Relaxed structures: NaMoIn2F6

In NaMoIn2F6, a fraction x of the Mo atoms was replaced by W. Every composition used one cell of 20 atoms with 2 of these sites, and the atoms and the lattice relaxed.

NaMoIn2F6 (P4/mmm), spin-polarized, relaxed in r2SCAN (VASP):
{"group": "P4/mmm", "cell": {"a": 6.101, "c": 4.264}, "sites": [["F", "1b", 0, 0, 0.5], ["F", "1d", 0.5, 0.5, 0.5], ["F", "4j", 0.2644, 0.2644, 0], ["In", "2e", 0, 0.5, 0.5], ["Mo", "1c", 0.5, 0.5, 0], ["Na", "1a", 0, 0, 0]]}

NaMoIn2F6 (P4/mmm), spin-polarized, relaxed in PBEsol (VASP):
{"group": "P4/mmm", "cell": {"a": 6.094, "c": 4.238}, "sites": [["F", "1b", 0, 0, 0.5], ["F", "1d", 0.5, 0.5, 0.5], ["F", "4j", 0.2656, 0.2656, 0], ["In", "2e", 0, 0.5, 0.5], ["Mo", "1c", 0.5, 0.5, 0], ["Na", "1a", 0, 0, 0]]}

Na2MoWIn4F12 (I4/mmm), spin-polarized, unstable to distortion according to a learned potential, relaxed in PBEsol (VASP) (doubtful: the cells may be in different spin or electronic states, so their differences needn't come from the stated change):
{"group": "I4/mmm", "cell": {"a": 8.632, "c": 8.383}, "sites": [["F", "4d", 0, 0.5, 0.25], ["F", "4e", 0, 0, 0.2478], ["F", "8i", 0, 0.2317, 0], ["F", "8j", 0, 0.2363, 0.5], ["In", "8f", 0.25, 0.25, 0.25], ["Mo", "2b", 0, 0, 0.5], ["Na", "4c", 0, 0.5, 0], ["W", "2a", 0, 0, 0]]}
